Crystal record: BaMg2SbBi (P3m1)

The starting structure is a calculated one from the Open Quantum Materials Database.

Structure relaxed by r2SCAN in our DFT code. Also run on that structure: the hybrid HSE06 (VASP).

Computing times, on virtual CPUs of a shared AMD EPYC server
Method | k-points | One run
r2SCAN (our DFT code) | 6×6×3 | 31 s on 1 CPU
r2SCAN (VASP) | 6×6×3 | not given
GLLB-SC (GPAW) | 6×6×3 | not given
MS-B86bl (VASP) | 6×6×3 | not given
HSE06 (VASP) | 3×3×2 | not given
DD-RSH-CAM (VASP) | 3×3×2 | not given
One run is the wall time to compute the 5-atom cell from scratch, at fixed geometry with those k-points, plus any analysis of its bands, orbitals and charges, which differs between methods. One run of DD-RSH-CAM (VASP) leaves out the run for its permittivity.

Spin-orbit coupling is left out of the properties listed below, though the crystal holds Bi and Sb. For the thermal conductivity, force constants were fitted to randomly displaced supercells, with k-meshes of their own, for the phonons' Boltzmann equation with three-phonon, four-phonon and isotope scattering. The crystal is perfect, ordered and at its 0 K volume, and conduction and scattering by electrons are left out. With r2SCAN or PBEsol, half of about 90 measured crystals came within a fifth and nine in ten within a factor of 2, not counting the softest and most anharmonic, for which no value is given. A random alloy can conduct several times less than an ordered one, and tens of times less if its masses differ widely. A learned potential lacks long-range dipole forces, and is typically 10 to 25% from DFT.

Property | Method and value
Band gap (eV) | r2SCAN gives 1.12, HSE06 gives 1.30
Formation energy (eV/atom) | r2SCAN gives −0.879
Volume per atom (Å³) | r2SCAN gives 33.42
Mean lattice thermal conductivity at 300 K (W/(m K)) | r2SCAN gives 4.99

In r2SCAN the gap is indirect; the valence edge is mainly Bi p and Sb p. The machine-learned potential PET-OMAD-S disagrees on the mean lattice thermal conductivity at 300 K, giving 3.18 W/(m K). PBEsol+D3(BJ) in the program VASP disagrees on the band gap, giving 0.70 eV.

At 0 K, r2SCAN finds no imaginary vibration at the zone centre.

The crystal is trigonal (P3m1). Its primitive cell in fractional coordinates:
a, b, c = 4.836, 4.836, 8.249 Å; α, β, γ = 90°, 90°, 120°
Mg 0.3333 0.6667 0.3708
Mg 0.6667 0.3333 0.6156
Sb 0.6667 0.3333 0.2648
Ba 0 0 0.9993
Bi 0.3333 0.6667 0.7299